Relaxed structures: MgMoF5

In MgMoF5, one Mg atom in 4 was replaced by Na, Ca or Sc. All runs used one cell of 28 atoms, in which the atoms and the lattice relaxed.

Na substituting for Mg in MgMoF5 (C2/c), 1 in 4, spin-polarized, not the ground state, relaxed in r2SCAN:
28
Lattice="0 -6.5044 0 -1.0169 3.2522 -6.8557 8.737 0 0.0392" pbc="T T T"
Mo 3.446 0.162 -6.832
Mo 7.668 3.089 -6.783
F 7.372 -1.433 -6.534
F 3.123 2.132 -6.403
F 0.709 -3.165 -5.887
F 5.223 0.349 -5.904
Mg 7.026 0.028 -5.316
F 2.625 -0.751 -5.205
F 6.771 -4.003 -5.03
Mg 2.37 -3.224 -4.918
F -0.05 0.087 -4.387
F 4.173 -2.903 -4.33
F 6.273 -1.12 -3.831
F 2.024 -4.685 -3.7
Mo 1.728 -0.164 -3.451
Mo 5.949 -3.09 -3.402
F 1.535 -2.175 -3.399
F 5.62 -5.04 -2.973
F 7.647 -3.244 -2.505
F 3.487 -0.301 -2.457
Na 0.838 -3.623 -1.709
F 5.206 -2.208 -1.689
Mg 5.206 0.057 -1.689
F 0.838 0.457 -1.709
F 2.766 -3.244 -0.873
F 6.926 -0.301 -0.922
F 4.792 -5.04 -0.405
F 0.141 -2.175 -0.019

Na substituting for Mg in MgMoF5 (C2/c), 1 in 4, spin-polarized, not the ground state, relaxed in PBEsol:
28
Lattice="0 -6.5544 0 -1.0076 3.2772 -6.8516 8.7421 0 0.0265" pbc="T T T"
Mo 3.461 0.179 -6.837
F -0.896 1.093 -6.837
Mo 7.677 3.101 -6.789
F 7.429 -1.463 -6.578
F 3.156 2.147 -6.408
F 0.709 -3.239 -5.893
F 5.245 0.331 -5.928
Mg 7.041 -0.026 -5.331
F 2.652 -0.696 -5.199
F 6.764 -3.973 -5.046
Mg 2.375 -3.303 -4.913
F -0.035 0.039 -4.378
F 4.171 -2.946 -4.316
F 6.26 -1.13 -3.836
F 1.987 -4.741 -3.666
Mo 1.739 -0.177 -3.455
Mo 5.955 -3.098 -3.407
F 1.57 -2.184 -3.434
F 5.663 -5.052 -2.981
F 7.666 -3.224 -2.539
F 3.496 -0.284 -2.474
Na 0.841 -3.65 -1.71
F 5.212 -2.242 -1.696
Mg 5.212 0.104 -1.696
F 0.841 0.389 -1.71
F 2.758 -3.224 -0.853
F 6.928 -0.284 -0.919
F 4.761 -5.052 -0.412

Ca substituting for Mg in MgMoF5 (C2/c), 1 in 4, spin-polarized, not the ground state, relaxed in r2SCAN:
28
Lattice="0 -6.4922 0 -1.058 3.2461 -6.8826 8.8174 0 0.0788" pbc="T T T"
Mo 3.482 0.119 -6.828
Mo 7.7 3.125 -6.746
F 7.487 -1.341 -6.547
F 3.087 2.093 -6.376
F 0.673 -3.113 -5.872
F 5.292 0.338 -5.935
F 2.593 -0.845 -5.207
Mg 7.042 0.099 -5.225
F 6.842 -4.091 -5.019
Mg 2.393 -3.148 -5
F -0.055 0.133 -4.432
F 4.143 -2.908 -4.29
F 6.347 -1.153 -3.85
F 1.948 -4.588 -3.679
Mo 1.734 -0.121 -3.48
Mo 5.953 -3.127 -3.397
F 1.496 -2.14 -3.337
F 5.662 1.388 -2.963
F 7.718 -3.322 -2.486
F 3.479 -0.266 -2.446
Ca 0.838 -3.613 -1.711
F 5.246 -2.168 -1.671
Mg 5.246 -0.009 -1.671
F 0.838 0.537 -1.711
F 2.775 -3.322 -0.856
F 7.014 -0.266 -0.896
F 4.83 -5.104 -0.379
F 0.179 -2.14 -0.084

Ca substituting for Mg in MgMoF5 (C2/c), 1 in 4, spin-polarized, not the ground state, relaxed in PBEsol:
28
Lattice="0 -6.4939 0 -1.061 3.247 -6.8629 8.8039 0 0.0845" pbc="T T T"
Mo 3.462 0.118 -6.808
Mo 7.689 3.128 -6.724
F 7.487 -1.347 -6.527
F 3.101 2.092 -6.38
F 0.67 -3.13 -5.87
F 5.267 0.317 -5.922
F 2.587 -0.829 -5.183
Mg 7.018 0.089 -5.196
F 6.826 -4.076 -5.006
Mg 2.395 -3.158 -4.992
F -0.061 0.117 -4.403
F 4.147 -2.93 -4.267
F 6.312 -1.155 -3.808
F 1.927 -4.594 -3.662
Mo 1.725 -0.119 -3.464
Mo 5.951 -3.129 -3.381
F 1.505 -2.134 -3.328
F 5.682 1.393 -2.958
F 7.718 -3.311 -2.489
F 3.469 -0.255 -2.452
Ca 0.835 -3.604 -1.705
F 5.237 -2.188 -1.663
Mg 5.237 -0.007 -1.663
F 0.835 0.548 -1.705
F 7.006 -0.255 -0.874
F 2.757 -3.311 -0.837
F 4.792 -5.101 -0.368
F 0.166 -2.134 -0.083

Sc substituting for Mg in MgMoF5 (C2/c), 1 in 4, spin-polarized, not the ground state, relaxed in r2SCAN:
28
Lattice="0 -6.5376 0 -1.163 3.2688 -6.6907 8.6529 0 0.2352" pbc="T T T"
Mo 3.22 -0.06 -6.55
Mo 7.469 -3.201 -6.422
F 2.903 1.963 -6.268
F 7.312 -1.084 -6.203
F 0.611 -2.988 -5.724
F 4.979 0.174 -5.598
Mg 2.422 -3.117 -5.085
F 2.394 -1.028 -4.902
F 6.678 2.24 -4.84
Mg 6.65 0.152 -4.657
F -0.192 0.281 -4.254
F 4.092 -3.095 -4.144
F 1.759 -4.353 -3.539
F 6.168 -1.306 -3.474
Mo 1.602 0.067 -3.32
Mo 5.852 -3.329 -3.192
F 1.244 -1.928 -2.894
F 5.677 1.136 -2.902
F 3.354 -0.201 -2.321
F 7.646 -3.543 -2.208
F 0.791 -5.534 -1.643
Sc 0.791 -3.42 -1.643
F 5.117 -2.311 -1.526
Mg 5.117 -0.205 -1.526
F 2.588 -3.543 -0.843
F 6.881 -0.201 -0.73
F 0.338 -1.928 -0.392
F 4.558 -5.402 -0.149

Sc substituting for Mg in MgMoF5 (C2/c), 1 in 4, spin-polarized, not the ground state, relaxed in PBEsol:
28
Lattice="0 -6.5256 0 -1.1559 3.2628 -6.6676 8.6565 0 0.2245" pbc="T T T"
Mo 3.22 -0.056 -6.533
Mo 7.483 -3.2 -6.416
F 2.938 1.965 -6.272
F 7.329 -1.102 -6.195
F 0.616 -3.003 -5.718
F 4.983 0.16 -5.607
Mg 2.43 -3.119 -5.064
F 2.399 -1.011 -4.886
F 6.688 2.252 -4.835
Mg 6.657 0.144 -4.657
F -0.186 0.259 -4.227
F 4.104 -3.103 -4.114
F 1.758 -4.364 -3.526
F 6.148 -1.298 -3.449
Mo 1.603 0.062 -3.305
Mo 5.867 -3.319 -3.188
F 1.279 -1.929 -2.886
F 5.696 1.148 -2.91
F 3.356 -0.182 -2.33
F 7.663 -3.512 -2.232
F 0.793 -5.528 -1.639
Sc 0.793 -3.413 -1.639
F 5.121 -2.329 -1.527
Mg 5.121 -0.198 -1.527
F 2.58 -3.512 -0.821
F 6.886 -0.182 -0.723
F 0.307 -1.929 -0.392
F 4.547 -5.378 -0.143
